Relaxed structures: In3GaP2As2

In In3GaP2As2, every Ga atom was replaced by B or Al. Each began in the structure of In3GaP2As2, and the atoms and the lattice relaxed within its symmetry.

In3AlP2As2 (Cm), relaxed in PBE (VASP):
{"group": "Cm", "cell": {"a": 13.936, "b": 4.201, "c": 7.304, "beta": 100.06}, "sites": [["Al", "2a", 0.2522, 0, 0.7437], ["As", "2a", 0.1876, 0, 0.0434], ["As", "2a", 0.4406, 0.5, 0.3155], ["In", "2a", 0.007, 0.5, 0.5141], ["In", "2a", 0.2471, 0.5, 0.2573], ["In", "2a", 0.4936, 0.5, 0.9864], ["P", "2a", 0.1959, 0.5, 0.5847], ["P", "2a", 0.426, 0, 0.805]]}
